Computed properties of Ba2MnHgO4 (P4/mmm)

The starting structure is that of HgBa2CuO4 (P4/mmm), with Cu replaced by Mn.

The geometry is from PBEsol (VASP, 520 eV cutoff) under symmetry constraints. Single-point runs followed with local-orbital PBEsol+U (SIESTA; U = 3.5 eV on Mn 3d). Values from the machine-learned potential PET-OMat-S follow a separate relaxation.

Computing times, on virtual CPUs of a shared server
Method | k-points | One run
PBEsol (VASP) | 5×5×3 | not given
PBEsol+U (SIESTA) | 5×5×3 | 2.6 min on 4 CPUs
PET-OMat-S | n/a | under 1 s on 1 CPU
One run is the wall time to compute the 16-atom cell from scratch, at fixed geometry with those k-points, plus any analysis of its bands, orbitals and charges, which differs between methods.

A machine-learned potential finds that this structure, once disturbed, distorts and gains at least 7 meV per atom. Spin-orbit coupling is left out of the properties listed below, though the crystal holds Hg. The formation energy's elemental references include antiferromagnetic fcc Mn. Bulk Ba2MnHgO4 was computed with one antiparallel order, which can lower its symmetry. At its relaxed geometry under PBEsol, the parallel order ends about 70 meV per magnetic atom higher, and no other order was tried.

Property | Method and value
Band gap (eV) | PBEsol gives 0.00, PBEsol+U gives 0.57
Formation energy (eV/atom) | PBEsol gives −2.039
Volume per atom (Å³) | PBEsol gives 17.88, PET-OMat-S gives 19.63
Bulk modulus (GPa) | PET-OMat-S gives 28

It has no band gap in PBEsol.

At 0 K, PET-OMat-S finds a vibration that is very soft or unstable.

Tetragonal, P4/mmm (No. 123), with a = 3.852 Å, c = 9.642 Å
O 2g (0, 0, 0.301), 2e (0, 1/2, 1/2)
Mn 1b (0, 0, 1/2)
Ba 2h (1/2, 1/2, 0.299)
Hg 1a (0, 0, 0)

Ba has 8 O at 2.72 to 2.73 Å; Mn has 6 O at 1.92 to 1.93 Å.